Computed properties of Hf2WIn (P4/mmm)

Hf2WIn was derived from Hf2MoIn (P4/mmm) by replacing Mo by W.

How was it computed?
Our DFT code relaxed the cell in r2SCAN, with our DFT code's soft PAW datasets, plane waves to 500 eV, Gaussian smearing of 0.1 eV. A copy was also relaxed with the hybrid HSE06 (our DFT code).

Computing times, on virtual CPUs of a shared AMD EPYC server
Method | k-points | One run
r2SCAN (our DFT code) | 12×12×6 | 37 s on 1 CPU
rSCAN (VASP) | 12×12×6 | not given
SCAN+rVV10 (VASP) | 12×12×6 | not given
HSE06 (our DFT code) | 10×10×5 | 30 s on 6 CPUs
RPA@r2SCAN (VASP) | n/a | not given
One run is the wall time to compute the 4-atom cell from scratch, at fixed geometry with those k-points, plus any analysis of its bands, orbitals and charges, which differs between methods. The RPA's time for a cell covers about twenty starts of its program, on the primitive cell and several k-meshes, which count as one run.

The plasma energy is the unscreened one, from the bands' slopes on the Fermi surface, which was sampled on a fine grid of its own, and not on the k-mesh. It is not the plasmon's energy, which is shifted by transitions between bands. Among metals that have been measured, Drude fits to optical data mostly come within 10% of such values for simple and noble metals. They are up to about 40% lower for transition metals and their compounds, and lower still for strongly correlated ones. The mean over directions is a root mean square. Spin-orbit coupling can matter with Hf and W: in tests on metals with 5d elements, it lowered the plasma energy by 5% typically and 17% at most. The resistivity is only the part that phonons cause in a perfect, ordered crystal, by the Boltzmann equation with harmonic phonons and no thermal expansion. In tests, half of 74 compounds measured 1.1 to 2 times r2SCAN's value, or 1.2 to 2.1 times PBEsol's, in part from their defects. A quarter measured more, carbides often several times as much, and a few about a third less than was computed. Spin-orbit coupling is left out, and can matter with Hf or W: in tests with Ta, W, Re, Ir and Pt, leaving it out put the resistivity 4 to 36% low. The mean over directions is the inverse of the mean conductivity, and is near a polycrystal's value. HSE06 tends to make a metal's bands too wide and its moments too large, so a GGA is often nearer to measurement.

What does the calculation predict?
Property | r2SCAN | HSE06
Formation energy (eV/atom) | −0.177 | −0.157
Volume per atom (Å³) | 19.96 | 20.06
Resistivity from phonons at 300 K (mean over directions), in μΩ cm | 28.2 | n/a
Drude plasma energy (mean over directions), in eV | 4.05 | n/a

It has no band gap in r2SCAN, and the states at the Fermi level are mainly Hf d and W d. It has none in HSE06 either.

What is known of its stability?
At 0 K, r2SCAN finds no imaginary vibration in a supercell of 128 atoms. The RPA's numerical error is about 5 meV per atom in a crystal with a clear gap and 15 in one without, or at times three times that, so it doesn't resolve smaller differences. In RPA@r2SCAN (VASP), at the r2SCAN geometry, this crystal's formation energy from the elements is −0.121 eV/atom.

Where are the atoms?
data_Hf2WIn
_symmetry_space_group_name_H-M 'P4/mmm'
_symmetry_Int_Tables_number 123
_cell_length_a 3.448
_cell_length_b 3.448
_cell_length_c 6.716
_cell_angle_alpha 90
_cell_angle_beta 90
_cell_angle_gamma 90
loop_
_atom_site_label
_atom_site_fract_x
_atom_site_fract_y
_atom_site_fract_z
W1 0.5 0.5 0
In1 0.5 0.5 0.5
Hf1 0 0 0.2262